Relaxed structures: K2NbRuO6

In K2NbRuO6, every Nb atom was replaced by Hf, Ta or Bi. Each began in the structure of K2NbRuO6, and the atoms and the lattice relaxed within its symmetry.

K2NbRuO6 (Fm-3m), relaxed in PBEsol (VASP):
{"group": "Fm-3m", "cell": {"a": 7.833}, "sites": [["K", "8c", 0.25, 0.25, 0.25], ["Nb", "4b", 0, 0, 0.5], ["O", "24e", 0, 0, 0.2469], ["Ru", "4a", 0, 0, 0]]}

K2NbRuO6 (Fm-3m), relaxed in r2SCAN-L (VASP):
{"group": "Fm-3m", "cell": {"a": 7.889}, "sites": [["K", "8c", 0.25, 0.25, 0.25], ["Nb", "4b", 0, 0, 0.5], ["O", "24e", 0, 0, 0.2475], ["Ru", "4a", 0, 0, 0]]}

K2HfRuO6 (Fm-3m), spin-polarized, relaxed in PBEsol (VASP) (doubtful):
{"group": "Fm-3m", "cell": {"a": 7.932}, "sites": [["Hf", "4b", 0, 0, 0.5], ["K", "8c", 0.25, 0.25, 0.25], ["O", "24e", 0, 0, 0.2404], ["Ru", "4a", 0, 0, 0]]}

K2HfRuO6 (Fm-3m), spin-polarized, relaxed in r2SCAN-L (VASP):
{"group": "Fm-3m", "cell": {"a": 7.989}, "sites": [["Hf", "4b", 0, 0, 0.5], ["K", "8c", 0.25, 0.25, 0.25], ["O", "24e", 0, 0, 0.2411], ["Ru", "4a", 0, 0, 0]]}

K2TaRuO6 (Fm-3m), spin-polarized, not the ground state, relaxed in PBEsol (VASP) (doubtful):
{"group": "Fm-3m", "cell": {"a": 7.846}, "sites": [["K", "8c", 0.25, 0.25, 0.25], ["O", "24e", 0, 0, 0.2471], ["Ru", "4a", 0, 0, 0], ["Ta", "4b", 0, 0, 0.5]]}

K2TaRuO6 (Fm-3m), spin-polarized, not the ground state, relaxed in r2SCAN-L (VASP):
{"group": "Fm-3m", "cell": {"a": 7.906}, "sites": [["K", "8c", 0.25, 0.25, 0.25], ["O", "24e", 0, 0, 0.2481], ["Ru", "4a", 0, 0, 0], ["Ta", "4b", 0, 0, 0.5]]}

K2BiRuO6 (Fm-3m), spin-polarized, unstable to distortion according to a learned potential, relaxed in PBEsol (VASP):
{"group": "Fm-3m", "cell": {"a": 8.355}, "sites": [["Bi", "4b", 0, 0, 0.5], ["K", "8c", 0.25, 0.25, 0.25], ["O", "24e", 0, 0, 0.2253], ["Ru", "4a", 0, 0, 0]]}

K2BiRuO6 (Fm-3m), spin-polarized, unstable to distortion according to a learned potential, relaxed in r2SCAN-L (VASP):
{"group": "Fm-3m", "cell": {"a": 8.396}, "sites": [["Bi", "4b", 0, 0, 0.5], ["K", "8c", 0.25, 0.25, 0.25], ["O", "24e", 0, 0, 0.2258], ["Ru", "4a", 0, 0, 0]]}

K2BiRuO6 (Fm-3m), held on the lattice of K2NbRuO6, spin-polarized, relaxed in r2SCAN (VASP):
{"group": "Fm-3m", "cell": {"a": 7.864}, "sites": [["Bi", "4b", 0, 0, 0.5], ["K", "8c", 0.25, 0.25, 0.25], ["O", "24e", 0, 0, 0.2415], ["Ru", "4a", 0, 0, 0]]}

K2BiRuO6 (Fm-3m), held on the lattice of K2NbRuO6, spin-polarized, relaxed in PBEsol (VASP):
{"group": "Fm-3m", "cell": {"a": 7.833}, "sites": [["Bi", "4b", 0, 0, 0.5], ["K", "8c", 0.25, 0.25, 0.25], ["O", "24e", 0, 0, 0.2391], ["Ru", "4a", 0, 0, 0]]}
